Relaxed structures: Ca3Ga2O5Cl2

In Ca3Ga2O5Cl2, every Ca atom was replaced by Mg, Sr or Cd. Each began in the structure of Ca3Ga2O5Cl2, and the atoms and the lattice relaxed within its symmetry.

Ca3Ga2O5Cl2 (I4/mmm), unstable to distortion according to a learned potential, relaxed in LDA (SIESTA):
{"group": "I4/mmm", "cell": {"a": 3.78, "c": 22.576}, "sites": [["Ca", "2b", 0, 0, 0.5], ["Ca", "4e", 0, 0, 0.3429], ["Cl", "4e", 0, 0, 0.2064], ["Ga", "4e", 0, 0, 0.0821], ["O", "2a", 0, 0, 0], ["O", "8g", 0, 0.5, 0.0943]]}

Mg3Ga2O5Cl2 (I4/mmm), unstable to distortion according to a learned potential, relaxed in LDA (SIESTA):
{"group": "I4/mmm", "cell": {"a": 3.694, "c": 22.314}, "sites": [["Cl", "4e", 0, 0, 0.2049], ["Ga", "4e", 0, 0, 0.0842], ["Mg", "2b", 0, 0, 0.5], ["Mg", "4e", 0, 0, 0.3503], ["O", "2a", 0, 0, 0], ["O", "8g", 0, 0.5, 0.0975]]}

Sr3Ga2O5Cl2 (I4/mmm), relaxed in LDA (SIESTA):
{"group": "I4/mmm", "cell": {"a": 3.868, "c": 23.38}, "sites": [["Cl", "4e", 0, 0, 0.2062], ["Ga", "4e", 0, 0, 0.0792], ["O", "2a", 0, 0, 0], ["O", "8g", 0, 0.5, 0.091], ["Sr", "2b", 0, 0, 0.5], ["Sr", "4e", 0, 0, 0.3417]]}

Cd3Ga2O5Cl2 (I4/mmm), unstable to distortion according to a learned potential, relaxed in LDA (SIESTA):
{"group": "I4/mmm", "cell": {"a": 3.757, "c": 22.363}, "sites": [["Cd", "2b", 0, 0, 0.5], ["Cd", "4e", 0, 0, 0.3393], ["Cl", "4e", 0, 0, 0.2095], ["Ga", "4e", 0, 0, 0.0833], ["O", "2a", 0, 0, 0], ["O", "8g", 0, 0.5, 0.0972]]}

Sr3Ga2O5Cl2 (I4/mmm), held on the lattice of Ca3Ga2O5Cl2, relaxed in PBE+D3(BJ) (VASP):
{"group": "I4/mmm", "cell": {"a": 3.829, "c": 23.143}, "sites": [["Cl", "4e", 0, 0, 0.2082], ["Ga", "4e", 0, 0, 0.0804], ["O", "2a", 0, 0, 0], ["O", "8g", 0, 0.5, 0.0926], ["Sr", "2b", 0, 0, 0.5], ["Sr", "4e", 0, 0, 0.3389]]}

Sr3Ga2O5Cl2 (I4/mmm), held on the lattice of Ca3Ga2O5Cl2, relaxed in LDA (SIESTA):
{"group": "I4/mmm", "cell": {"a": 3.781, "c": 22.575}, "sites": [["Cl", "4e", 0, 0, 0.2081], ["Ga", "4e", 0, 0, 0.0812], ["O", "2a", 0, 0, 0], ["O", "8g", 0, 0.5, 0.0927], ["Sr", "2b", 0, 0, 0.5], ["Sr", "4e", 0, 0, 0.3387]]}
